Relaxed structures: Rb2NaZnF6

In Rb2NaZnF6, every Zn atom was replaced by Cd or Hg. Each began in the structure of Rb2NaZnF6, and the atoms and the lattice relaxed within its symmetry.

Rb2NaZnF6 (Fm-3m), relaxed in LDA (VASP):
{"group": "Fm-3m", "cell": {"a": 8.218}, "sites": [["F", "24e", 0, 0, 0.2658], ["Na", "4a", 0, 0, 0], ["Rb", "8c", 0.25, 0.25, 0.25], ["Zn", "4b", 0, 0, 0.5]]}

Rb2NaZnF6 (Fm-3m), relaxed in optPBE-vdW (VASP):
{"group": "Fm-3m", "cell": {"a": 8.558}, "sites": [["F", "24e", 0, 0, 0.2668], ["Na", "4a", 0, 0, 0], ["Rb", "8c", 0.25, 0.25, 0.25], ["Zn", "4b", 0, 0, 0.5]]}

Rb2NaCdF6 (Fm-3m), relaxed in PBEsol (our DFT code):
{"group": "Fm-3m", "cell": {"a": 8.716}, "sites": [["Cd", "4b", 0, 0, 0.5], ["F", "24e", 0, 0, 0.2566], ["Na", "4a", 0, 0, 0], ["Rb", "8c", 0.25, 0.25, 0.25]]}

Rb2NaCdF6 (Fm-3m), relaxed in optPBE-vdW (VASP):
{"group": "Fm-3m", "cell": {"a": 8.851}, "sites": [["Cd", "4b", 0, 0, 0.5], ["F", "24e", 0, 0, 0.2545], ["Na", "4a", 0, 0, 0], ["Rb", "8c", 0.25, 0.25, 0.25]]}

Rb2NaCdF6 (Fm-3m), relaxed in r2SCAN+SOC (our DFT code):
{"group": "Fm-3m", "cell": {"a": 8.697}, "sites": [["Cd", "4b", 0, 0, 0.5], ["F", "24e", 0, 0, 0.2559], ["Na", "4a", 0, 0, 0], ["Rb", "8c", 0.25, 0.25, 0.25]]}

Rb2NaCdF6 (Fm-3m), relaxed in HSE06 (our DFT code):
{"group": "Fm-3m", "cell": {"a": 8.799}, "sites": [["Cd", "4b", 0, 0, 0.5], ["F", "24e", 0, 0, 0.2579], ["Na", "4a", 0, 0, 0], ["Rb", "8c", 0.25, 0.25, 0.25]]}

Rb2NaHgF6 (Fm-3m), relaxed in LDA (VASP):
{"group": "Fm-3m", "cell": {"a": 8.583}, "sites": [["F", "24e", 0, 0, 0.25], ["Hg", "4b", 0, 0, 0.5], ["Na", "4a", 0, 0, 0], ["Rb", "8c", 0.25, 0.25, 0.25]]}

Rb2NaHgF6 (Fm-3m), relaxed in optPBE-vdW (VASP):
{"group": "Fm-3m", "cell": {"a": 8.926}, "sites": [["F", "24e", 0, 0, 0.2516], ["Hg", "4b", 0, 0, 0.5], ["Na", "4a", 0, 0, 0], ["Rb", "8c", 0.25, 0.25, 0.25]]}

Rb2NaHgF6 (Fm-3m), relaxed in r2SCAN+SOC (our DFT code):
{"group": "Fm-3m", "cell": {"a": 8.77}, "sites": [["F", "24e", 0, 0, 0.2531], ["Hg", "4b", 0, 0, 0.5], ["Na", "4a", 0, 0, 0], ["Rb", "8c", 0.25, 0.25, 0.25]]}

Rb2NaHgF6 (Fm-3m), relaxed in HSE06 (our DFT code):
{"group": "Fm-3m", "cell": {"a": 8.869}, "sites": [["F", "24e", 0, 0, 0.2555], ["Hg", "4b", 0, 0, 0.5], ["Na", "4a", 0, 0, 0], ["Rb", "8c", 0.25, 0.25, 0.25]]}

Rb2NaHgF6 (Fm-3m), held on the lattice of Rb2NaZnF6, relaxed in r2SCAN (our DFT code):
{"group": "Fm-3m", "cell": {"a": 8.413}, "sites": [["F", "24e", 0, 0, 0.2479], ["Hg", "4b", 0, 0, 0.5], ["Na", "4a", 0, 0, 0], ["Rb", "8c", 0.25, 0.25, 0.25]]}

Rb2NaHgF6 (Fm-3m), held on the lattice of Rb2NaZnF6, relaxed in PBEsol (our DFT code):
{"group": "Fm-3m", "cell": {"a": 8.432}, "sites": [["F", "24e", 0, 0, 0.2486], ["Hg", "4b", 0, 0, 0.5], ["Na", "4a", 0, 0, 0], ["Rb", "8c", 0.25, 0.25, 0.25]]}

Rb2NaHgF6 (Fm-3m), held on the lattice of Rb2NaZnF6, relaxed in optPBE-vdW (VASP):
{"group": "Fm-3m", "cell": {"a": 8.559}, "sites": [["F", "24e", 0, 0, 0.2471], ["Hg", "4b", 0, 0, 0.5], ["Na", "4a", 0, 0, 0], ["Rb", "8c", 0.25, 0.25, 0.25]]}

Rb2NaHgF6 (Fm-3m), held on the lattice of Rb2NaZnF6, relaxed in r2SCAN+SOC (our DFT code):
{"group": "Fm-3m", "cell": {"a": 8.412}, "sites": [["F", "24e", 0, 0, 0.2481], ["Hg", "4b", 0, 0, 0.5], ["Na", "4a", 0, 0, 0], ["Rb", "8c", 0.25, 0.25, 0.25]]}

Rb2NaHgF6 (Fm-3m), held on the lattice of Rb2NaZnF6, relaxed in HSE06 (our DFT code):
{"group": "Fm-3m", "cell": {"a": 8.523}, "sites": [["F", "24e", 0, 0, 0.2504], ["Hg", "4b", 0, 0, 0.5], ["Na", "4a", 0, 0, 0], ["Rb", "8c", 0.25, 0.25, 0.25]]}
